Computed properties of MgTc4O8 (R-3m)

This crystal was derived from MgMn4O8 (R-3m) by replacing Mn by Tc.

Structure relaxed by PBEsol in the program Quantum ESPRESSO. Relaxed separately: the machine-learned potential SevenNet-l3i5.

Computing times, on virtual CPUs of a shared server
Method | k-points | One run
PBEsol (Quantum ESPRESSO) | 7×7×7 | 2.8 min on 8 CPUs
MS2 (VASP) | 7×7×7 | not given
SevenNet-l3i5 | n/a | 1.4 s on 1 CPU
One run is the wall time to compute the 13-atom cell from scratch, at fixed geometry with those k-points, plus any analysis of its bands, orbitals and charges, which differs between methods.

A machine-learned potential finds that this structure, once disturbed, distorts and gains at least 84 meV per atom. The density of states is a broadened average over interpolated bands, and can be 20% or more from the value at the Fermi level itself.

Trigonal, R-3m (No. 166, hexagonal axes), with a = 5.420 Å, c = 16.646 Å
O 18h (0.1692, 0.3385, 0.0800), 6c (0, 0, 0.2562)
Mg 3b (0, 0, 1/2)
Tc 9e (0, 1/2, 0), 3a (0, 0, 0)

Formation energy (eV/atom): PBEsol gives −1.534
Volume per atom (Å³): PBEsol gives 10.86, SevenNet-l3i5 gives 11.75
Bulk modulus (GPa): SevenNet-l3i5 gives 85
Density of states within 0.4 eV of E_F (states/eV per atom): PBEsol gives 0.34

It has no band gap in PBEsol, and the states at the Fermi level are mainly Tc d and O p.

At 0 K, SevenNet-l3i5 finds it unstable, with imaginary vibration at the zone centre (down to 292i cm⁻¹).